Trigonal CIn4Cl6O from first principles

CIn4Cl6O was modelled from CB4Cl6O (R3m) by replacing B by In.

VASP relaxed the cell in r2SCAN+rVV10, with PBE PAW potentials (C, O, Cl, In_d), a 520 eV cutoff, Gaussian smearing of 0.02 eV. That geometry also served for the hybrid HSE06 (VASP). A copy was also relaxed with rev-vdW-DF2 (VASP).

Computing times, on virtual CPUs of a shared AMD EPYC server
Method | k-points | One run
r2SCAN+rVV10 (VASP) | 4×4×4 | 4.1 min on 4 CPUs
rev-vdW-DF2 (VASP) | 4×4×4 | 3 min on 4 CPUs
DD-PBE0 (VASP) | 2×2×2 | 3.9 min on 8 CPUs
HSE06 (VASP) | 2×2×2 | 2.7 min on 8 CPUs
One run is the wall time to compute the 12-atom cell from scratch, at fixed geometry with those k-points, plus any analysis of its bands, orbitals and charges, which differs between methods. One run of DD-PBE0 (VASP) leaves out the run for its permittivity.

An atom moved by 1.7 Å as the cell relaxed, so its bonds may not be those that it was built with. The cell's proportions changed by 25% as it relaxed. A machine-learned potential finds that this structure, once disturbed, distorts and gains at least 83 meV per atom. The formation energy's elemental references include diamond-cubic C.

Property | r2SCAN+rVV10 | HSE06 | rev-vdW-DF2
Band gap (eV) | 2.42 | 2.93 | 1.73
Formation energy (eV/atom) | −0.915 | n/a | −0.816
Volume per atom (Å³) | 29.52 | n/a | 30.36
Harmonic-mean electron mass (m_e) | 1.162 | n/a | 1.386

In r2SCAN+rVV10 the gap is nearly direct; the valence edge is mainly Cl p and In p; the conduction edge is mainly In s and Cl p.

The crystal is trigonal (R3m). Its primitive cell in POSCAR format:
CIn4Cl6O
1.0
6.5651 3.7904 2.3728
-6.5651 3.7904 2.3728
0 -7.5807 2.3728
In C O Cl
4 1 1 6
Direct
0.9323 0.9323 0.9323
0.0352 0.6762 0.0352
0.0352 0.0352 0.6762
0.6762 0.0352 0.0352
0.279 0.279 0.279
0.4378 0.4378 0.4378
0.805 0.2743 0.805
0.805 0.805 0.2743
0.2743 0.805 0.805
0.3406 0.7593 0.3406
0.3406 0.3406 0.7593
0.7593 0.3406 0.3406